Relaxed structures: AuCuS

In AuCuS, every S atom was replaced by O, Se or Te. Each began in the structure of AuCuS, and the atoms and the lattice relaxed within its symmetry.

AuCuS (Cmcm), relaxed in SOGGA11 (VASP):
{"group": "Cmcm", "cell": {"a": 4.107, "b": 6.821, "c": 8.038}, "sites": [["Au", "4a", 0, 0, 0], ["Cu", "4c", 0, 0.473, 0.25], ["S", "4c", 0, 0.1859, 0.75]]}

AuCuO (Cmcm), relaxed in PBEsol (VASP):
{"group": "Cmcm", "cell": {"a": 3.716, "b": 7.352, "c": 6.59}, "sites": [["Au", "4a", 0, 0, 0], ["Cu", "4c", 0, 0.2957, 0.75], ["O", "4c", 0, 0.1664, 0.25]]}

AuCuO (Cmcm), relaxed in SOGGA11 (VASP):
{"group": "Cmcm", "cell": {"a": 3.837, "b": 7.579, "c": 6.426}, "sites": [["Au", "4a", 0, 0, 0], ["Cu", "4c", 0, 0.3059, 0.75], ["O", "4c", 0, 0.1735, 0.25]]}

AuCuSe (Cmcm), relaxed in PBEsol (VASP):
{"group": "Cmcm", "cell": {"a": 3.983, "b": 7.586, "c": 7.697}, "sites": [["Au", "4a", 0, 0, 0], ["Cu", "4c", 0, 0.478, 0.75], ["Se", "4c", 0, 0.2033, 0.25]]}

AuCuSe (Cmcm), relaxed in SOGGA11 (VASP):
{"group": "Cmcm", "cell": {"a": 4.204, "b": 7.358, "c": 7.83}, "sites": [["Au", "4a", 0, 0, 0], ["Cu", "4c", 0, 0.4577, 0.75], ["Se", "4c", 0, 0.2113, 0.25]]}

AuCuTe (Cmcm), unstable to distortion according to a learned potential, relaxed in r2SCAN (VASP):
{"group": "Cmcm", "cell": {"a": 4.205, "b": 8.237, "c": 7.937}, "sites": [["Au", "4a", 0, 0, 0], ["Cu", "4c", 0, 0.4764, 0.75], ["Te", "4c", 0, 0.2086, 0.25]]}

AuCuTe (Cmcm), unstable to distortion according to a learned potential, relaxed in PBEsol (VASP):
{"group": "Cmcm", "cell": {"a": 4.095, "b": 8.301, "c": 7.567}, "sites": [["Au", "4a", 0, 0, 0], ["Cu", "4c", 0, 0.4695, 0.75], ["Te", "4c", 0, 0.2203, 0.25]]}

AuCuTe (Cmcm), unstable to distortion according to a learned potential, relaxed in SOGGA11 (VASP):
{"group": "Cmcm", "cell": {"a": 4.289, "b": 8.123, "c": 7.632}, "sites": [["Au", "4a", 0, 0, 0], ["Cu", "4c", 0, 0.4532, 0.75], ["Te", "4c", 0, 0.2296, 0.25]]}

AuCuSe (Cmcm), held on the lattice of AuCuS, relaxed in r2SCAN (VASP):
{"group": "Cmcm", "cell": {"a": 3.938, "b": 7.001, "c": 8.066}, "sites": [["Au", "4a", 0, 0, 0], ["Cu", "4c", 0, 0.4678, 0.75], ["Se", "4c", 0, 0.2038, 0.25]]}

AuCuSe (Cmcm), held on the lattice of AuCuS, relaxed in PBEsol (VASP):
{"group": "Cmcm", "cell": {"a": 3.882, "b": 6.979, "c": 7.923}, "sites": [["Au", "4a", 0, 0, 0], ["Cu", "4c", 0, 0.4622, 0.75], ["Se", "4c", 0, 0.2116, 0.25]]}

AuCuSe (Cmcm), held on the lattice of AuCuS, relaxed in SOGGA11 (VASP) (doubtful: it relaxed to a cell whose proportions differ from the given one's by over 8%):
{"group": "Cmcm", "cell": {"a": 4.14, "b": 6.755, "c": 7.979}, "sites": [["Au", "4a", 0, 0, 0], ["Cu", "4c", 0, 0.4282, 0.25], ["Se", "4c", 0, 0.2257, 0.75]]}
